Crystal record: Ga7AlP3As5 (Pm)

The starting structure is that of GaAs (F-43m), with 3/8 of the As replaced by P and 1/8 of the Ga replaced by Al in one ordered arrangement.

VASP relaxed the cell in PBEsol, with PBE PAW potentials (Al, P, Ga_d, As), a 450 eV cutoff, Gaussian smearing of 0.02 eV. That geometry also served for the hybrid HSE06@PBE (GPAW). A copy was also relaxed with the machine-learned potential PET-OMAD-S.

Computing times, on virtual CPUs of a shared server
Method | k-points | One run
PBEsol (VASP) | 4×7×2 | not given
rSCAN (GPAW) | 4×7×2 | 4.5 min on 2 CPUs
HSE06@PBE (GPAW) | 2×4×1 | 1.8 min on 2 CPUs
PET-OMAD-S | n/a | under 1 s on 1 CPU
One run is the wall time to compute the 16-atom cell from scratch, at fixed geometry with those k-points, plus any analysis of its bands, orbitals and charges, which differs between methods.

The formation energy's elemental references include orthorhombic P.

Property | Method and value
Band gap (eV) | PBEsol gives 0.95, HSE06@PBE gives 1.83
Formation energy (eV/atom) | PBEsol gives −0.357, PET-OMAD-S gives −0.356
Volume per atom (Å³) | PBEsol gives 21.70, PET-OMAD-S gives 21.73
Bulk modulus (GPa) | PET-OMAD-S gives 70
Harmonic-mean electron mass (m_e) | PBEsol gives 0.072
Harmonic-mean hole mass (m_e) | PBEsol gives 0.14

In PBEsol the gap is direct.

At 0 K, PET-OMAD-S finds no imaginary vibration in a supercell of 64 atoms.

The crystal is monoclinic (Pm). Its primitive cell in fractional coordinates:
a, b, c = 6.831, 3.946, 13.081 Å; α, β, γ = 90°, 100.06°, 90°
Al 0.7507 0.5 0.7565
P 0.8108 0 0.4354
P 0.5659 0.5 0.1886
P 0.8117 0.5 0.9401
Ga 0.9924 0 0.9982
Ga 0.7435 0 0.2517
Ga 0.5071 0 0.4985
Ga 0.2508 0 0.749
Ga 0.5079 0.5 0.0045
Ga 0.2569 0.5 0.2464
Ga 0.9911 0.5 0.4953
As 0.06 0 0.187
As 0.5658 0 0.6881
As 0.3139 0 0.9392
As 0.313 0.5 0.4358
As 0.0588 0.5 0.686

Al has 3 As at 2.43 to 2.44 and 1 P at 2.36 Å.